Relaxed structures: Na2SO3

One point defect at a time was put into Na2SO3: Na vacancy (site 1 of 3); Na-on-S antisite; O interstitial. The perfect cell has 36 atoms. Its lattice was held, and the atoms relaxed.

Na2SO3 (P-3), relaxed in r2SCAN+rVV10:
{"group": "P-3", "cell": {"a": 5.424, "c": 5.992}, "sites": [["Na", "1a", 0, 0, 0], ["Na", "1b", 0, 0, 0.5], ["Na", "2d", "1/3", "2/3", 0.8411], ["O", "6g", 0.1204, 0.7406, 0.2338], ["S", "2d", "1/3", "2/3", 0.3381]]}

A neutral Na vacancy (site 1 of 3) in Na2SO3 (P-3), 36-atom cell, spin-polarized, relaxed in r2SCAN:
{"group": "R-3", "cell": {"a": 9.438, "c": 18.165}, "sites": [["Na", "3b", 0, 0, 0.5], ["Na", "6c", 0, 0, 0.1542], ["Na", "6c", 0, 0, 0.3314], ["Na", "18f", 0.0098, 0.3182, 0.9484], ["O", "18f", 0.0433, 0.2046, 0.7508], ["O", "18f", 0.0467, 0.2276, 0.0775], ["O", "18f", 0.0671, 0.2217, 0.4105], ["S", "18f", 0.0002, 0.6548, 0.8876]]}

A neutral Na vacancy (site 1 of 3) in Na2SO3 (P-3), 36-atom cell, spin-polarized, relaxed in PBEsol:
{"group": "R-3", "cell": {"a": 9.466, "c": 18.331}, "sites": [["Na", "3b", 0, 0, 0.5], ["Na", "6c", 0, 0, 0.1538], ["Na", "6c", 0, 0, 0.3313], ["Na", "18f", 0.0102, 0.3182, 0.9478], ["O", "18f", 0.0439, 0.2046, 0.7513], ["O", "18f", 0.0481, 0.2292, 0.0773], ["O", "18f", 0.0693, 0.2224, 0.4109], ["S", "18f", 0.0001, 0.346, 0.1125]]}

A neutral Na vacancy (site 1 of 3) in Na2SO3 (P-3), 36-atom cell, spin-polarized, relaxed in r2SCAN+rVV10:
{"group": "R-3", "cell": {"a": 9.394, "c": 17.977}, "sites": [["Na", "3b", 0, 0, 0.5], ["Na", "6c", 0, 0, 0.1539], ["Na", "6c", 0, 0, 0.3314], ["Na", "18f", 0.0098, 0.3187, 0.9487], ["O", "18f", 0.0436, 0.2042, 0.7512], ["O", "18f", 0.0466, 0.2268, 0.0774], ["O", "18f", 0.0669, 0.2212, 0.4106], ["S", "18f", 0.0001, 0.6551, 0.887]]}

A neutral Na-on-S antisite in Na2SO3 (P-3), 36-atom cell, spin-polarized, relaxed in r2SCAN:
{"group": "R3", "cell": {"a": 9.438, "c": 18.165}, "sites": [["Na", "3a", 0, 0, 0.1664], ["Na", "3a", 0, 0, 0.3061], ["Na", "3a", 0, 0, 0.6134], ["Na", "3a", 0, 0, 0.9638], ["Na", "9b", 0.0012, 0.6639, 0.9954], ["Na", "9b", 0.0118, 0.6716, 0.4959], ["Na", "9b", 0.0358, 0.3596, 0.7217], ["O", "9b", 0.0202, 0.8677, 0.0708], ["O", "9b", 0.0448, 0.8795, 0.7405], ["O", "9b", 0.0561, 0.8878, 0.4141], ["O", "9b", 0.1522, 0.386, 0.5903], ["O", "9b", 0.175, 0.383, 0.2481], ["O", "9b", 0.1812, 0.4115, 0.9145], ["S", "3a", 0, 0, 0.4494], ["S", "3a", 0, 0, 0.7752], ["S", "9b", 0.0045, 0.3275, 0.2174]]}

A neutral Na-on-S antisite in Na2SO3 (P-3), 36-atom cell, spin-polarized, relaxed in PBEsol:
{"group": "R3", "cell": {"a": 9.466, "c": 18.331}, "sites": [["Na", "3a", 0, 0, 0.2972], ["Na", "3a", 0, 0, 0.499], ["Na", "3a", 0, 0, 0.6398], ["Na", "3a", 0, 0, 0.946], ["Na", "9b", 0.0013, 0.6641, 0.3287], ["Na", "9b", 0.0113, 0.6713, 0.8289], ["Na", "9b", 0.0367, 0.3598, 0.0559], ["O", "9b", 0.0206, 0.8692, 0.4037], ["O", "9b", 0.0454, 0.8796, 0.0741], ["O", "9b", 0.0576, 0.8887, 0.7478], ["O", "9b", 0.1519, 0.3867, 0.9238], ["O", "9b", 0.1762, 0.3838, 0.5811], ["O", "9b", 0.1821, 0.4133, 0.2474], ["S", "3a", 0, 0, 0.1087], ["S", "3a", 0, 0, 0.783], ["S", "9b", 0.0048, 0.3273, 0.5507]]}

A neutral Na-on-S antisite in Na2SO3 (P-3), 36-atom cell, spin-polarized, relaxed in r2SCAN+rVV10:
{"group": "R3", "cell": {"a": 9.394, "c": 17.977}, "sites": [["Na", "3a", 0, 0, 0.1672], ["Na", "3a", 0, 0, 0.3063], ["Na", "3a", 0, 0, 0.6143], ["Na", "3a", 0, 0, 0.9628], ["Na", "9b", 0.0011, 0.6641, 0.9955], ["Na", "9b", 0.0109, 0.6704, 0.4961], ["Na", "9b", 0.0339, 0.3591, 0.7207], ["O", "9b", 0.0206, 0.868, 0.0709], ["O", "9b", 0.046, 0.8798, 0.7408], ["O", "9b", 0.0563, 0.8873, 0.4145], ["O", "9b", 0.154, 0.3863, 0.5893], ["O", "9b", 0.1753, 0.3836, 0.2484], ["O", "9b", 0.1812, 0.4108, 0.9148], ["S", "3a", 0, 0, 0.4503], ["S", "3a", 0, 0, 0.776], ["S", "9b", 0.0045, 0.3278, 0.2167]]}

A neutral O interstitial in Na2SO3 (P-3), 36-atom cell, relaxed in r2SCAN:
37
Lattice="2.7246 -4.7192 -6.0549 -5.4492 0 -6.0549 2.7246 4.7192 -6.0549" pbc="T T T"
Na 0.027 0.055 -15.22
O -0.44 1.782 -13.749
O -1.418 -1.117 -13.613
O 1.797 -0.569 -13.556
Na 0.076 0.057 -12.2
Na -2.718 4.672 -12.122
Na -2.663 -1.578 -11.296
Na 2.753 -1.61 -11.163
O -1.683 0.756 -11.017
O 0.395 -1.807 -10.856
Na 0.023 3.229 -10.908
O -1.239 -3.591 -10.813
O 3.694 0.553 -10.792
O 1.369 1.228 -10.665
O -2.377 3.017 -10.611
S -2.655 1.58 -10.173
S 0.033 -3.101 -10.114
S 2.75 1.535 -10.082
O -2.178 -1.27 -9.166
Na -0.102 -0.032 -9.208
S 2.707 -1.6 -8.164
S 0.022 3.101 -8.09
S -2.623 -1.562 -7.809
O 2.473 -2.966 -7.502
O 1.637 -0.692 -7.544
O -0.414 1.768 -7.468
O 1.383 3.407 -7.459
O -3.672 -0.593 -7.396
Na 2.724 1.437 -7.119
Na -2.785 1.666 -7.052
Na 0.14 -3.179 -6.994
O -1.469 -1.433 -6.887
Na 0.024 0.004 -6.004
O 1.414 1.239 -4.689
O 0.426 -1.818 -4.588
O -1.617 0.614 -4.479
Na 0.119 -0.041 -3.029

A neutral O interstitial in Na2SO3 (P-3), 36-atom cell, relaxed in PBEsol:
37
Lattice="2.7327 -4.7332 -6.1103 -5.4654 0 -6.1103 2.7327 4.7332 -6.1103" pbc="T T T"
Na 0.03 0.048 -15.365
O -0.458 1.79 -13.902
O -1.42 -1.131 -13.742
O 1.808 -0.559 -13.682
Na 0.077 0.065 -12.316
Na -2.722 4.675 -12.234
Na -2.666 -1.59 -11.369
Na 2.755 -1.607 -11.248
O -1.714 0.738 -11.147
O 0.406 -1.809 -10.958
Na 0.037 3.24 -10.983
O -1.246 -3.594 -10.918
O 3.703 0.549 -10.891
O 1.369 1.235 -10.751
O -2.358 3.023 -10.707
S -2.66 1.578 -10.276
S 0.033 -3.107 -10.21
S 2.762 1.539 -10.171
Na -0.085 -0.024 -9.298
O -2.136 -1.266 -9.228
S 2.709 -1.608 -8.236
S 0.021 3.111 -8.164
S -2.628 -1.565 -7.878
O 2.464 -2.977 -7.567
O 1.639 -0.686 -7.616
O -3.683 -0.581 -7.488
O -0.433 1.773 -7.548
O 1.391 3.402 -7.526
Na 2.732 1.435 -7.202
Na 0.14 -3.186 -7.066
Na -2.795 1.672 -7.127
O -1.494 -1.458 -6.916
Na 0.02 0.009 -6.06
O 1.402 1.266 -4.719
O 0.434 -1.822 -4.625
O -1.623 0.61 -4.516
Na 0.114 -0.036 -3.057

A neutral O interstitial in Na2SO3 (P-3), 36-atom cell, relaxed in r2SCAN+rVV10:
37
Lattice="2.7119 -4.6972 -5.9924 -5.4239 0 -5.9924 2.7119 4.6972 -5.9924" pbc="T T T"
Na 0.027 0.06 -15.06
O -0.438 1.77 -13.599
O -1.405 -1.107 -13.479
O 1.787 -0.563 -13.423
Na 0.079 0.054 -12.072
Na -2.657 -1.571 -11.206
Na 2.743 -1.607 -11.057
O -1.665 0.756 -10.898
Na 0.008 3.213 -10.812
O -1.242 -3.572 -10.697
O 0.396 -1.794 -10.739
O 3.676 0.543 -10.676
O 1.355 1.225 -10.552
O -2.374 3.009 -10.494
S -2.641 1.571 -10.053
S 0.03 -3.085 -9.996
S 2.735 1.529 -9.967
O -2.185 -1.26 -9.094
Na -0.106 -0.035 -9.104
S 2.698 -1.591 -8.097
S 0.024 3.085 -8.019
S -2.609 -1.554 -7.732
O 1.626 -0.686 -7.474
O 2.465 -2.956 -7.432
O -0.41 1.755 -7.389
O 1.385 3.394 -7.389
O -3.652 -0.586 -7.301
Na 2.709 1.431 -7.036
Na -2.771 1.66 -6.973
Na 0.143 -3.168 -6.921
O -1.441 -1.424 -6.828
Na 2.714 4.654 -6.002
Na 0.026 0.004 -5.938
O 1.406 1.223 -4.633
O 0.43 -1.807 -4.54
O -1.612 0.605 -4.424
Na 0.124 -0.048 -2.992
